Relaxed structures from a DFT study of interstitial Mg in C (Fd-3m)

They can include metastable forms, forms that only their symmetry keeps from distorting, and reference structures, such as a clean host or a free molecule. Many lattices were held, and may come from another functional.

A supercell with the defect (64 C and 1 Mg atoms, charge +2), relaxed in r2SCAN:
65
Lattice="0 0 7.1222 0 -7.1222 0 7.1222 0 0" pbc="T T T"
C 3.991 -3.101 0.448
C 2.241 -1.351 0.448
C 3.978 -6.689 0.457
C 2.254 -4.885 0.457
C 0.457 -3.088 0.457
C 5.775 -1.364 0.457
C 0.553 -6.785 0.553
C 5.679 -4.789 0.553
C 1.335 -4.006 1.335
C 3.116 -2.226 1.336
C 4.896 -0.445 1.335
C 3.116 -5.787 1.351
C 4.849 -3.959 1.383
C 6.677 -2.226 1.351
C 1.383 -0.493 1.383
C 6.677 -5.787 1.464
C 2.241 -6.68 2.241
C 3.991 -4.894 2.241
C 2.226 -3.116 2.226
C 5.784 -3.101 2.241
C 0.448 -1.351 2.241
C 4.006 -1.336 2.226
C 5.775 -6.689 2.254
C 0.457 -4.885 2.254
C 1.351 -5.787 3.116
C 4.881 -5.787 3.116
C 3.116 -4.006 3.116
C 6.677 -3.991 3.116
C 1.336 -2.226 3.116
C 4.896 -2.226 3.116
C 6.677 -0.461 3.116
C 3.116 -0.446 3.116
C 0.457 -6.689 3.978
C 3.991 -6.68 3.991
C 2.241 -4.894 3.991
C 5.775 -4.885 3.978
C 0.448 -3.101 3.991
C 4.006 -3.116 4.006
C 5.784 -1.351 3.991
C 2.226 -1.336 4.006
C 6.677 -5.787 4.768
C 1.383 -3.959 4.849
C 4.849 -0.493 4.849
C 3.116 -5.787 4.881
C 4.896 -4.006 4.896
C 3.116 -2.226 4.896
C 6.677 -2.226 4.881
C 1.335 -0.445 4.896
C 5.679 -6.785 5.679
C 0.553 -4.788 5.679
C 2.254 -6.689 5.775
C 3.978 -4.885 5.775
C 2.241 -3.101 5.784
C 5.775 -3.088 5.775
C 0.457 -1.364 5.775
C 3.991 -1.351 5.784
C 1.464 -5.787 6.677
C 4.768 -5.787 6.677
Mg 6.677 -5.787 6.677
C 3.116 -3.991 6.677
C 6.677 -3.877 6.677
C 1.351 -2.226 6.677
C 4.881 -2.226 6.677
C 6.677 -0.574 6.677
C 3.116 -0.461 6.677

A supercell with the defect (216 C and 1 Mg atoms, charge +2), relaxed in r2SCAN:
217
Lattice="0 0 10.6834 0 -10.6834 0 10.6834 0 0" pbc="T T T"
C 4.015 -10.242 0.449
C 5.778 -8.454 0.449
C 4.013 -6.669 0.447
C 7.542 -6.652 0.449
C 2.234 -4.89 0.447
C 5.781 -4.891 0.447
C 9.344 -4.888 0.449
C 0.449 -3.125 0.449
C 4.012 -3.122 0.446
C 7.559 -3.123 0.447
C 2.251 -1.361 0.449
C 5.78 -1.344 0.447
C 7.528 -10.251 0.458
C 2.266 -8.445 0.458
C 0.458 -6.637 0.458
C 9.335 -1.375 0.458
C 0.558 -10.351 0.556
C 9.235 -8.344 0.558
C 3.136 -9.35 1.349
C 6.657 -9.345 1.349
C 1.338 -7.564 1.338
C 4.895 -7.563 1.34
C 3.119 -5.784 1.337
C 6.664 -5.773 1.34
C 10.236 -5.767 1.349
C 1.34 -4.008 1.34
C 4.897 -4.006 1.337
C 8.453 -4.005 1.34
C 3.129 -2.239 1.34
C 6.674 -2.228 1.337
C 10.24 -2.245 1.349
C 4.898 -0.449 1.34
C 8.455 -0.448 1.338
C 8.402 -7.512 1.391
C 1.39 -0.5 1.39
C 10.238 -9.347 1.474
C 5.78 -10.24 2.234
C 4.013 -8.456 2.234
C 2.229 -6.674 2.229
C 5.781 -6.672 2.23
C 0.447 -4.89 2.234
C 4.007 -4.896 2.228
C 7.563 -4.891 2.23
C 2.231 -3.121 2.23
C 5.786 -3.117 2.228
C 9.347 -3.123 2.234
C 4.012 -1.34 2.23
C 7.564 -1.339 2.229
C 9.335 -10.251 2.266
C 2.251 -10.243 2.25
C 7.542 -8.453 2.251
C 0.458 -8.445 2.266
C 9.344 -6.652 2.251
C 0.45 -1.36 2.25
C 1.349 -9.35 3.136
C 4.896 -9.348 3.123
C 8.444 -9.345 3.136
C 3.119 -7.566 3.119
C 6.664 -7.562 3.129
C 10.236 -7.553 3.136
C 1.337 -5.784 3.119
C 4.895 -5.784 3.119
C 8.453 -5.773 3.129
C 3.118 -4.008 3.118
C 6.675 -4.004 3.119
C 10.238 -4.006 3.123
C 1.34 -2.239 3.129
C 4.898 -2.228 3.118
C 8.456 -2.228 3.119
C 10.24 -0.459 3.136
C 3.129 -0.45 3.129
C 6.674 -0.446 3.119
C 0.449 -10.242 4.015
C 4.012 -10.24 4.012
C 7.559 -10.24 4.013
C 2.234 -8.456 4.013
C 5.781 -8.456 4.012
C 9.344 -8.454 4.015
C 0.447 -6.669 4.013
C 4.007 -6.675 4.007
C 7.563 -6.672 4.012
C 2.229 -4.896 4.007
C 5.786 -4.895 4.007
C 9.346 -4.891 4.012
C 0.447 -3.122 4.012
C 4.008 -3.117 4.007
C 7.565 -3.117 4.007
C 2.231 -1.34 4.011
C 5.786 -1.338 4.007
C 9.347 -1.344 4.013
C 3.123 -9.348 4.896
C 6.67 -9.348 4.897
C 10.238 -9.348 4.897
C 1.34 -7.563 4.895
C 4.897 -7.565 4.897
C 8.453 -7.563 4.898
C 3.118 -5.784 4.895
C 6.675 -5.784 4.898
C 10.238 -5.779 4.897
C 1.337 -4.006 4.896
C 4.897 -4.006 4.897
C 8.456 -4.006 4.897
C 3.119 -2.228 4.898
C 6.675 -2.228 4.895
C 10.238 -2.233 4.896
C 1.34 -0.449 4.898
C 4.897 -0.447 4.896
C 8.453 -0.449 4.895
C 2.235 -10.24 5.78
C 5.782 -10.24 5.781
C 9.344 -10.242 5.778
C 0.449 -8.454 5.778
C 4.012 -8.456 5.781
C 7.559 -8.456 5.78
C 2.231 -6.673 5.781
C 5.786 -6.675 5.786
C 9.347 -6.669 5.78
C 0.447 -4.891 5.781
C 4.008 -4.895 5.785
C 7.565 -4.896 5.786
C 2.229 -3.117 5.786
C 5.786 -3.117 5.785
C 9.347 -3.122 5.781
C 0.447 -1.344 5.78
C 4.008 -1.338 5.786
C 7.563 -1.34 5.781
C 1.349 -9.346 6.657
C 4.897 -9.348 6.67
C 8.444 -9.35 6.657
C 3.129 -7.563 6.664
C 6.674 -7.566 6.674
C 10.24 -7.554 6.657
C 1.34 -5.774 6.664
C 4.898 -5.784 6.675
C 8.456 -5.784 6.674
C 3.119 -4.004 6.674
C 6.675 -4.008 6.675
C 10.238 -4.006 6.67
C 1.337 -2.229 6.674
C 4.895 -2.228 6.675
C 8.453 -2.239 6.664
C 10.236 -0.459 6.657
C 3.119 -0.446 6.674
C 6.664 -0.45 6.664
C 0.459 -10.252 7.527
C 7.543 -10.243 7.542
C 2.251 -8.454 7.542
C 9.335 -8.445 7.527
C 0.45 -6.652 7.542
C 9.344 -1.361 7.542
C 4.013 -10.24 7.559
C 5.78 -8.456 7.559
C 4.012 -6.673 7.562
C 7.564 -6.674 7.564
C 2.231 -4.891 7.562
C 5.786 -4.896 7.564
C 9.347 -4.89 7.559
C 0.447 -3.123 7.559
C 4.008 -3.117 7.564
C 7.563 -3.121 7.562
C 2.23 -1.339 7.564
C 5.782 -1.34 7.562
C 10.239 -9.349 8.32
C 3.136 -9.346 8.444
C 6.658 -9.35 8.444
C 1.39 -7.513 8.403
C 10.24 -5.767 8.444
C 10.236 -2.246 8.444
C 8.403 -0.5 8.403
C 4.898 -7.563 8.453
C 8.455 -7.564 8.455
C 3.129 -5.774 8.453
C 6.674 -5.784 8.457
C 1.34 -4.005 8.453
C 4.897 -4.006 8.456
C 8.453 -4.008 8.453
C 3.119 -2.229 8.456
C 6.664 -2.239 8.453
C 1.339 -0.449 8.454
C 4.895 -0.449 8.453
C 9.237 -10.35 9.235
C 0.558 -8.347 9.235
C 2.266 -10.252 9.334
C 5.778 -10.242 9.344
C 4.015 -8.454 9.344
C 7.528 -8.445 9.335
C 2.251 -6.652 9.343
C 5.78 -6.669 9.346
C 9.335 -6.637 9.335
C 0.449 -4.888 9.344
C 4.012 -4.891 9.346
C 7.559 -4.89 9.346
C 2.235 -3.123 9.346
C 5.782 -3.122 9.346
C 9.344 -3.125 9.344
C 0.459 -1.376 9.334
C 7.543 -1.36 9.343
C 4.013 -1.344 9.346
C 1.473 -9.349 10.237
C 4.897 -9.348 10.238
C 8.32 -9.347 10.239
Mg 10.238 -9.347 10.239
C 3.136 -7.554 10.236
C 6.657 -7.553 10.241
C 10.238 -7.429 10.239
C 1.349 -5.767 10.236
C 4.896 -5.779 10.238
C 8.444 -5.767 10.241
C 3.123 -4.006 10.238
C 6.67 -4.006 10.238
C 10.238 -4.006 10.238
C 1.349 -2.246 10.24
C 4.897 -2.233 10.238
C 8.444 -2.245 10.236
C 10.239 -0.583 10.237
C 3.136 -0.459 10.24
C 6.658 -0.459 10.236

A supercell with the defect (64 C and 1 Mg atoms, charge +2), relaxed in HSE06 with r2SCAN's correction to the forces for the k-mesh:
65
Lattice="0 0 7.0868 0 -7.0868 0 7.0868 0 0" pbc="T T T"
C 3.973 -3.086 0.444
C 2.231 -1.345 0.444
C 0.55 -6.751 0.548
C 3.96 -6.657 0.454
C 2.244 -4.86 0.454
C 5.654 -4.767 0.547
C 0.457 -3.073 0.454
C 5.747 -1.358 0.454
C 3.1 -5.757 1.345
C 1.329 -3.985 1.33
C 3.1 -2.214 1.33
C 6.643 -2.214 1.345
C 4.871 -0.442 1.33
C 4.824 -3.937 1.377
C 1.377 -0.49 1.378
C 6.643 -5.757 1.455
C 5.747 -6.657 2.241
C 2.231 -6.647 2.229
C 0.457 -4.86 2.241
C 3.973 -4.87 2.228
C 2.217 -3.101 2.214
C 5.757 -3.086 2.228
C 0.447 -1.345 2.229
C 3.987 -1.33 2.214
C 1.344 -5.757 3.101
C 4.856 -5.757 3.101
C 3.1 -3.985 3.101
C 6.643 -3.97 3.101
C 1.329 -2.214 3.101
C 4.871 -2.214 3.101
C 6.643 -0.458 3.101
C 3.1 -0.443 3.101
C 0.457 -6.657 3.957
C 3.972 -6.647 3.97
C 2.231 -4.87 3.97
C 5.747 -4.86 3.957
C 0.447 -3.086 3.97
C 3.987 -3.101 3.984
C 2.216 -1.33 3.984
C 5.757 -1.345 3.97
C 6.643 -5.757 4.747
C 1.377 -3.937 4.824
C 4.823 -0.49 4.824
C 3.1 -5.757 4.857
C 4.871 -3.985 4.872
C 3.1 -2.214 4.872
C 6.643 -2.214 4.857
C 1.329 -0.442 4.872
C 5.653 -6.751 5.651
C 2.244 -6.657 5.744
C 3.96 -4.86 5.744
C 0.55 -4.767 5.65
C 5.747 -3.073 5.744
C 0.457 -1.358 5.744
C 2.231 -3.086 5.754
C 3.972 -1.345 5.754
C 1.454 -5.757 6.644
C 4.746 -5.757 6.644
Mg 6.645 -5.758 6.643
C 3.1 -3.97 6.644
C 6.643 -3.86 6.644
C 1.344 -2.214 6.644
C 4.856 -2.214 6.644
C 6.643 -0.568 6.644
C 3.1 -0.458 6.644

A supercell with the defect (64 C and 1 Mg atoms, charge +2), relaxed in PBEsol with r2SCAN's correction to the forces for the k-mesh:
65
Lattice="0 0 7.1099 0 -7.1099 0 7.1099 0 0" pbc="T T T"
C 3.985 -3.096 0.446
C 2.239 -1.35 0.446
C 3.972 -6.679 0.456
C 2.252 -4.876 0.456
C 0.458 -3.083 0.456
C 5.765 -1.362 0.456
C 0.555 -6.776 0.552
C 5.669 -4.78 0.552
C 3.11 -5.776 1.35
C 1.333 -3.998 1.334
C 3.11 -2.221 1.335
C 6.665 -2.221 1.35
C 4.887 -0.444 1.334
C 4.838 -3.949 1.383
C 1.382 -0.493 1.383
C 6.665 -5.776 1.463
C 2.239 -6.669 2.236
C 5.765 -6.679 2.249
C 0.458 -4.876 2.249
C 3.985 -4.886 2.236
C 2.224 -3.111 2.221
C 5.776 -3.096 2.236
C 0.448 -1.35 2.236
C 4 -1.334 2.221
C 1.349 -5.776 3.111
C 4.872 -5.776 3.111
C 3.11 -3.997 3.111
C 6.665 -3.982 3.111
C 1.334 -2.221 3.111
C 4.887 -2.221 3.111
C 6.665 -0.46 3.111
C 3.11 -0.445 3.111
C 0.458 -6.679 3.969
C 3.985 -6.669 3.982
C 2.239 -4.886 3.982
C 5.765 -4.876 3.97
C 0.448 -3.096 3.982
C 4 -3.111 3.997
C 2.224 -1.335 3.997
C 5.776 -1.35 3.982
C 6.665 -5.776 4.759
C 1.382 -3.949 4.839
C 4.838 -0.493 4.839
C 3.11 -5.776 4.872
C 4.887 -3.998 4.888
C 3.11 -2.221 4.887
C 6.665 -2.221 4.872
C 1.333 -0.444 4.888
C 5.669 -6.776 5.666
C 0.555 -4.78 5.666
C 2.252 -6.679 5.763
C 3.972 -4.876 5.763
C 2.239 -3.096 5.773
C 5.765 -3.083 5.763
C 0.458 -1.362 5.763
C 3.985 -1.35 5.773
C 1.462 -5.776 6.666
C 4.758 -5.776 6.666
Mg 6.666 -5.777 6.665
C 3.11 -3.982 6.666
C 6.665 -3.869 6.666
C 1.349 -2.221 6.666
C 4.872 -2.221 6.666
C 6.665 -0.573 6.666
C 3.11 -0.46 6.666
